Cubic Ag8SO3 from first principles

This crystal was modelled from Cu2O (Pn-3m) by replacing Cu by Ag, then replacing 25% of the O by S in an ordered pattern.

How was it computed?
The DFT code relaxed the cell in PBEsol, with the DFT code's soft PAW datasets, plane waves to 420 eV, Gaussian smearing of 0.02 eV. That geometry also served for the hybrid r2SCAN0+D4. A copy was also relaxed with the machine-learned potential SevenNet-l3i5.

Computing times, on virtual CPUs of a shared Intel Xeon (Granite Rapids) server
Method | k-points | One run
PBEsol | 5×5×5 | 90 s on 1 CPU
r2SCAN0+D4 | 3×3×3 | 3.8 min on 2 CPUs
SevenNet-l3i5 | n/a | under 1 s on 1 CPU
One run is the wall time to compute the 12-atom cell from scratch, at fixed geometry with those k-points, plus any analysis of its bands, orbitals and charges, which differs between methods.

A machine-learned potential finds that this structure, once disturbed, distorts and gains at least 17 meV per atom. The formation energy's elemental references include the S8 molecule.

What does the calculation predict?
Band gap (eV): PBEsol gives 0.36, r2SCAN0+D4 gives 2.49
Formation energy (eV/atom): PBEsol gives 0.003, SevenNet-l3i5 gives −0.025
Volume per atom (Å³): PBEsol gives 19.20, SevenNet-l3i5 gives 21.03
Harmonic-mean electron mass (m_e): PBEsol gives 0.445
Harmonic-mean hole mass (m_e): PBEsol gives 0.44

In PBEsol the gap is direct in this ordered cell; the valence edge is mainly Ag d and O p; the conduction edge is mainly Ag d and Ag s.

What is known of its stability?
At 0 K, PBEsol finds a vibration that is very soft or unstable.

Where are the atoms?
Cubic, F-43m (No. 216), with a = 9.732 Å
S 4c (1/4, 1/4, 1/4)
O 4d (1/4, 1/4, 3/4), 4a (0, 0, 0), 4b (0, 0, 1/2)
Ag 16e (0.119, 0.119, 0.381), 16e (0.125, 0.125, 0.875)